Relaxed structures: SnSi7Ge8

Shear strain was applied to SnSi7Ge8 between [001] and [100]. The strain is the decrease of the right angle between them, in hundredths of a radian. Indices refer to the conventional cell of the ordered crystal (P-4m2). On the cubic axes of the simpler crystal in which Si and Sn aren't told apart, [001] is of the type <100> and [100] is of the type <110>. Only the atoms relaxed in the strained cells.

SnSi7Ge8 (P-4m2), relaxed in PW91 (VASP):
{"group": "P-4m2", "cell": {"a": 4.022, "c": 22.747}, "sites": [["Ge", "2g", 0, 0.5, 0.1949], ["Ge", "2g", 0, 0.5, 0.439], ["Ge", "2g", 0, 0.5, 0.683], ["Ge", "2g", 0, 0.5, 0.9265], ["Si", "1c", 0.5, 0.5, 0.5], ["Si", "2e", 0, 0, 0.1337], ["Si", "2e", 0, 0, 0.378], ["Si", "2f", 0.5, 0.5, 0.2559], ["Sn", "1b", 0.5, 0.5, 0]]}

SnSi7Ge8 (P-4m2), +1.5% shear strain between [001] and [100], relaxed in PBEsol (GPAW):
{"group": "Pm", "cell": {"a": 3.978, "b": 3.978, "c": 22.474, "beta": 90.86}, "sites": [["Ge", "1a", 0.4995, 0, 0.1944], ["Ge", "1a", 0.501, 0, 0.4389], ["Ge", "1a", 0.5025, 0, 0.6833], ["Ge", "1a", 0.5056, 0, 0.927], ["Ge", "1b", 0.0001, 0.5, 0.3167], ["Ge", "1b", 0.0016, 0.5, 0.5611], ["Ge", "1b", 0.0028, 0.5, 0.8056], ["Ge", "1b", 0.9985, 0.5, 0.073], ["Si", "1a", 0.0029, 0, 0.8668], ["Si", "1a", 0.9968, 0, 0.1332], ["Si", "1a", 0.9981, 0, 0.3778], ["Si", "1a", 0.9997, 0, 0.6222], ["Si", "1b", 0.4973, 0.5, 0.2556], ["Si", "1b", 0.4988, 0.5, 0.5], ["Si", "1b", 0.4999, 0.5, 0.7444], ["Sn", "1b", 0.4949, 0.5, 0]]}

SnSi7Ge8 (P-4m2), +3% shear strain between [001] and [100], relaxed in PBEsol (GPAW):
{"group": "Pm", "cell": {"a": 3.978, "b": 3.978, "c": 22.476, "beta": 91.72}, "sites": [["Ge", "1a", 0.499, 0, 0.1945], ["Ge", "1a", 0.5019, 0, 0.4389], ["Ge", "1a", 0.5052, 0, 0.6833], ["Ge", "1a", 0.5114, 0, 0.9271], ["Ge", "1b", 0.0002, 0.5, 0.3167], ["Ge", "1b", 0.0032, 0.5, 0.5611], ["Ge", "1b", 0.0055, 0.5, 0.8056], ["Ge", "1b", 0.9968, 0.5, 0.073], ["Si", "1a", 0.0059, 0, 0.8668], ["Si", "1a", 0.9936, 0, 0.1332], ["Si", "1a", 0.9962, 0, 0.3778], ["Si", "1a", 0.9995, 0, 0.6222], ["Si", "1b", 0.4945, 0.5, 0.2555], ["Si", "1b", 0.4975, 0.5, 0.5], ["Si", "1b", 0.4998, 0.5, 0.7444], ["Sn", "1b", 0.4896, 0.5, 0.9999]]}

SnSi7Ge8 (P-4m2), +4.5% shear strain between [001] and [100], relaxed in PBEsol (GPAW):
{"group": "Pm", "cell": {"a": 3.979, "b": 3.978, "c": 22.479, "beta": 92.58}, "sites": [["Ge", "1a", 0.4985, 0, 0.1945], ["Ge", "1a", 0.5029, 0, 0.439], ["Ge", "1a", 0.5078, 0, 0.6834], ["Ge", "1a", 0.5171, 0, 0.9271], ["Ge", "1b", 0.0002, 0.5, 0.3168], ["Ge", "1b", 0.0048, 0.5, 0.5612], ["Ge", "1b", 0.0083, 0.5, 0.8056], ["Ge", "1b", 0.9953, 0.5, 0.073], ["Si", "1a", 0.0089, 0, 0.8668], ["Si", "1a", 0.9903, 0, 0.1332], ["Si", "1a", 0.9944, 0, 0.3778], ["Si", "1a", 0.9993, 0, 0.6222], ["Si", "1b", 0.4917, 0.5, 0.2555], ["Si", "1b", 0.4963, 0.5, 0.5], ["Si", "1b", 0.4997, 0.5, 0.7444], ["Sn", "1b", 0.4846, 0.5, 0.9997]]}

SnSi7Ge8 (P-4m2), +4.5% shear strain between [001] and [100], relaxed in PW91 (VASP):
{"group": "Pm", "cell": {"a": 4.023, "b": 4.022, "c": 22.754, "beta": 92.58}, "sites": [["Ge", "1a", 0.4979, 0, 0.1949], ["Ge", "1a", 0.5024, 0, 0.439], ["Ge", "1a", 0.5071, 0, 0.6831], ["Ge", "1a", 0.5157, 0, 0.9266], ["Ge", "1b", 0.0046, 0.5, 0.5611], ["Ge", "1b", 0.0086, 0.5, 0.8052], ["Ge", "1b", 0.9958, 0.5, 0.0735], ["Ge", "1b", 0, 0.5, 0.317], ["Si", "1a", 0.0081, 0, 0.8663], ["Si", "1a", 0.9904, 0, 0.1336], ["Si", "1a", 0.9945, 0, 0.3779], ["Si", "1a", 0.9993, 0, 0.622], ["Si", "1b", 0.4922, 0.5, 0.2559], ["Si", "1b", 0.4968, 0.5, 0.5], ["Si", "1b", 0.5007, 0.5, 0.7441], ["Sn", "1b", 0.486, 0.5, 0.9998]]}
